MgHfZrAg (P4mm)

This crystal was built from MgHfZrPd (P4mm) by replacing Pd by Ag.

Method
r2SCAN: meta-GGA DFT (our DFT code), gave the structure
PBEsol: plane-wave DFT (our DFT code), relaxed for itself

Computing times, on virtual CPUs of a shared AMD EPYC server
Method | k-points | One run
r2SCAN (our DFT code) | 11×11×5 | 58 s on 1 CPU
PBEsol (our DFT code) | 11×11×5 | 30 s on 1 CPU
mBEEF (VASP) | 11×11×5 | not given
r2SCAN+SOC (our DFT code) | 11×11×5 | 2.5 min on 1 CPU
HSE06 (our DFT code) | 9×9×4 | 1.7 min on 2 CPUs
One run is the wall time to compute the 4-atom cell from scratch, at fixed geometry with those k-points, plus any analysis of its bands, orbitals and charges, which differs between methods.

The plasma energy is the unscreened one, from the bands' slopes on the Fermi surface, which was sampled on a fine grid of its own, and not on the k-mesh. It is not the plasmon's energy, which is shifted by transitions between bands. Among metals that have been measured, Drude fits to optical data mostly come within 10% of such values for simple and noble metals. They are up to about 40% lower for transition metals and their compounds, and lower still for strongly correlated ones. The mean over directions is a root mean square. Spin-orbit coupling can matter with Hf: in tests on metals with 5d elements, it lowered the plasma energy by 5% typically and 17% at most. The resistivity is only the part that phonons cause in a perfect, ordered crystal, by the Boltzmann equation with harmonic phonons and no thermal expansion. In tests, half of 74 compounds measured 1.1 to 2 times r2SCAN's value, or 1.2 to 2.1 times PBEsol's, in part from their defects. A quarter measured more, carbides often several times as much, and a few about a third less than was computed. Spin-orbit coupling is left out, and can matter with Hf: in tests with Ta, W, Re, Ir and Pt, leaving it out put the resistivity 4 to 36% low. The mean over directions is the inverse of the mean conductivity, and is near a polycrystal's value.

Structure
The crystal is tetragonal (P4mm). Its primitive cell in extended XYZ format, in Å:
4
Lattice="3.193 0 0 0 3.193 0 0 0 8.2275" pbc="T T T"
Mg 0 0 8.174
Zr 1.596 1.596 5.747
Ag 1.596 1.596 1.683
Hf 0 0 3.646

Stability
At 0 K, r2SCAN finds no imaginary vibration in a supercell of 128 atoms.

Properties
Property | Method and value
Formation energy (eV/atom) | r2SCAN gives −0.106, PBEsol gives −0.120
Volume per atom (Å³) | r2SCAN gives 20.97, PBEsol gives 20.38
Resistivity from phonons at 300 K (mean over directions), in μΩ cm | r2SCAN gives 17.0, PBEsol gives 19.3
Drude plasma energy (mean over directions), in eV | r2SCAN gives 3.94, PBEsol gives 3.98

It has no band gap in r2SCAN, and the states at the Fermi level are mainly Hf d and Zr d. It has none in HSE06 either. Local-orbital PBEsol in the program CP2K has no result, as it failed a test of convergence.